Relaxed structures: Nb2O5

In Nb2O5, every O atom was replaced by S or Se. Each began in the structure of Nb2O5, and the atoms and the lattice relaxed within its symmetry.

Nb2O5 (Pmmn), relaxed in PBEsol (our DFT code):
{"group": "Pmmn", "origin": 2, "cell": {"a": 3.819, "b": 12.892, "c": 3.953}, "sites": [["Nb", "4e", 0.25, 0.1034, 0.9353], ["O", "2a", 0.25, 0.25, 0.9874], ["O", "4e", 0.25, 0.1009, 0.4835], ["O", "4e", 0.25, 0.5652, 0.0054]]}

Nb2O5 (Pmmn), relaxed in AM05 (SIESTA):
{"group": "Pmmn", "origin": 2, "cell": {"a": 3.824, "b": 12.932, "c": 3.958}, "sites": [["Nb", "4e", 0.25, 0.1035, 0.9333], ["O", "2a", 0.25, 0.25, 0.9854], ["O", "4e", 0.25, 0.1008, 0.4806], ["O", "4e", 0.25, 0.565, 0.0057]]}

Nb2S5 (Pmmn), relaxed in PBEsol (our DFT code):
{"group": "Pmmn", "origin": 2, "cell": {"a": 4.565, "b": 14.497, "c": 5.703}, "sites": [["Nb", "4e", 0.25, 0.0978, 0.8857], ["S", "2a", 0.25, 0.25, 0.0285], ["S", "4e", 0.25, 0.1023, 0.512], ["S", "4e", 0.25, 0.5728, 0.9725]]}

Nb2S5 (Pmmn), relaxed in r2SCAN (our DFT code):
{"group": "Pmmn", "origin": 2, "cell": {"a": 4.58, "b": 14.525, "c": 6.135}, "sites": [["Nb", "4e", 0.25, 0.0995, 0.8929], ["S", "2a", 0.25, 0.25, 0.0407], ["S", "4e", 0.25, 0.1088, 0.5466], ["S", "4e", 0.25, 0.5724, 0.9709]]}

Nb2S5 (Pmmn), relaxed in AM05 (SIESTA):
{"group": "Pmmn", "origin": 2, "cell": {"a": 4.507, "b": 14.406, "c": 5.98}, "sites": [["Nb", "4e", 0.25, 0.0984, 0.895], ["S", "2a", 0.25, 0.25, 0.043], ["S", "4e", 0.25, 0.1083, 0.539], ["S", "4e", 0.25, 0.5749, 0.9551]]}

Nb2Se5 (Pmmn), unstable to distortion according to a learned potential, relaxed in PBEsol (our DFT code):
{"group": "Pmmn", "origin": 2, "cell": {"a": 4.839, "b": 15.863, "c": 5.313}, "sites": [["Nb", "4e", 0.25, 0.1001, 0.8876], ["Se", "2a", 0.25, 0.25, 0.0118], ["Se", "4e", 0.25, 0.0983, 0.4586], ["Se", "4e", 0.25, 0.5663, 0.9793]]}
